Relaxed structures: RuIr5

Films of RuIr5 with (100) faces were cut to different thicknesses. Each has the bulk's composition, and bare surfaces. The in-plane lattice was held at the bulk's, and all atoms relaxed.

The (100) surface of RuIr5 (Cmmm), 3.8 Å film, relaxed in r2SCAN:
12
Lattice="3.8333 0 0 0 11.5017 0 0 0 14.9091" pbc="T T F"
Ru 0 5.751 6.524
Ir 0 1.878 6.627
Ir 1.917 3.806 6.563
Ir 1.917 7.696 6.563
Ir 0 9.623 6.627
Ir 1.917 0 6.692
Ir 1.917 5.751 8.217
Ir 1.917 1.945 8.346
Ir 0 3.872 8.282
Ir 0 7.629 8.282
Ir 1.917 9.557 8.346
Ru 0 0 8.385

The (100) surface of RuIr5 (Cmmm), 3.8 Å film, relaxed in PBEsol:
12
Lattice="3.8188 0 0 0 11.456 0 0 0 14.9091" pbc="T T F"
Ru 0 5.728 6.548
Ir 0 1.879 6.62
Ir 1.909 3.797 6.568
Ir 1.909 7.659 6.568
Ir 0 9.577 6.62
Ir 1.909 0 6.673
Ir 1.909 5.728 8.237
Ir 1.909 1.931 8.341
Ir 0 3.849 8.29
Ir 0 7.607 8.29
Ir 1.909 9.525 8.341
Ru 0 0 8.361

The (100) surface of RuIr5 (Cmmm), 5.7 Å film, relaxed in r2SCAN:
18
Lattice="3.8333 0 0 0 11.5017 0 0 0 16.8182" pbc="T T F"
Ir 1.917 0 6.587
Ir 0 1.924 6.585
Ir 1.917 3.82 6.59
Ru 0 5.751 6.567
Ir 1.917 7.681 6.59
Ir 0 9.577 6.585
Ru 0 0 8.409
Ir 1.917 1.89 8.409
Ir 0 3.888 8.409
Ir 1.917 5.751 8.409
Ir 0 7.613 8.409
Ir 1.917 9.612 8.409
Ir 1.917 0 10.232
Ir 0 1.924 10.233
Ir 1.917 3.82 10.228
Ir 1.917 7.681 10.228
Ir 0 9.577 10.233
Ru 0 5.751 10.251

The (100) surface of RuIr5 (Cmmm), 5.7 Å film, relaxed in PBEsol:
18
Lattice="3.8188 0 0 0 11.456 0 0 0 16.8182" pbc="T T F"
Ir 1.909 0 6.591
Ir 0 1.913 6.588
Ir 1.909 3.81 6.593
Ru 0 5.728 6.573
Ir 1.909 7.646 6.593
Ir 0 9.543 6.588
Ru 0 0 8.409
Ir 1.909 1.887 8.409
Ir 0 3.865 8.409
Ir 1.909 5.728 8.409
Ir 0 7.591 8.409
Ir 1.909 9.569 8.409
Ir 1.909 0 10.227
Ir 0 1.913 10.23
Ir 1.909 3.81 10.225
Ru 0 5.728 10.245
Ir 1.909 7.646 10.225
Ir 0 9.543 10.23

The (100) surface of RuIr5 (Cmmm), 7.6 Å film, relaxed in r2SCAN:
24
Lattice="3.8333 0 0 0 11.5017 0 0 0 18.7273" pbc="T T F"
Ir 1.917 0 6.578
Ir 0 1.936 6.57
Ir 1.917 3.818 6.579
Ru 0 5.751 6.566
Ir 1.917 7.683 6.579
Ir 0 9.566 6.57
Ru 0 0 8.304
Ir 1.917 5.751 8.343
Ir 1.917 1.896 8.394
Ir 0 3.878 8.387
Ir 0 7.623 8.387
Ir 1.917 9.605 8.394
Ir 0 1.873 10.34
Ir 1.917 3.854 10.334
Ir 1.917 7.647 10.334
Ir 0 9.629 10.34
Ir 1.917 0 10.385
Ru 0 5.751 10.423
Ir 1.917 1.932 12.148
Ir 1.917 5.751 12.149
Ir 1.917 9.569 12.148
Ru 0 0 12.162
Ir 0 3.815 12.157
Ir 0 7.687 12.157

The (100) surface of RuIr5 (Cmmm), 7.6 Å film, relaxed in PBEsol:
24
Lattice="3.8188 0 0 0 11.456 0 0 0 18.7273" pbc="T T F"
Ir 1.909 0 6.588
Ir 0 1.921 6.579
Ir 1.909 3.808 6.586
Ru 0 5.728 6.575
Ir 1.909 7.648 6.586
Ir 0 9.535 6.579
Ru 0 0 8.328
Ir 1.909 1.891 8.397
Ir 0 3.857 8.39
Ir 1.909 5.728 8.358
Ir 0 7.599 8.39
Ir 1.909 9.565 8.397
Ir 0 1.871 10.338
Ir 1.909 3.837 10.33
Ir 1.909 7.619 10.33
Ir 0 9.585 10.338
Ir 1.909 0 10.369
Ru 0 5.728 10.399
Ir 1.909 1.92 12.141
Ir 0 3.807 12.149
Ir 1.909 5.728 12.14
Ir 0 7.649 12.149
Ir 1.909 9.536 12.141
Ru 0 0 12.153
